Relaxed structures: Hf4FeCu3

In Hf4FeCu3, every Hf atom was replaced by Sc, Zr or Ta. Each began in the structure of Hf4FeCu3, and the atoms and the lattice relaxed within its symmetry.

Ta4FeCu3 (Pmmm), held on the lattice of Hf4FeCu3, spin-polarized, relaxed in PBEsol (VASP):
{"group": "Pmmm", "cell": {"a": 3.114, "b": 4.531, "c": 9.017}, "sites": [["Cu", "1h", 0.5, 0.5, 0.5], ["Cu", "2s", 0.5, 0, 0.2566], ["Fe", "1f", 0.5, 0.5, 0], ["Ta", "1a", 0, 0, 0], ["Ta", "1c", 0, 0, 0.5], ["Ta", "2r", 0, 0.5, 0.2379]]}
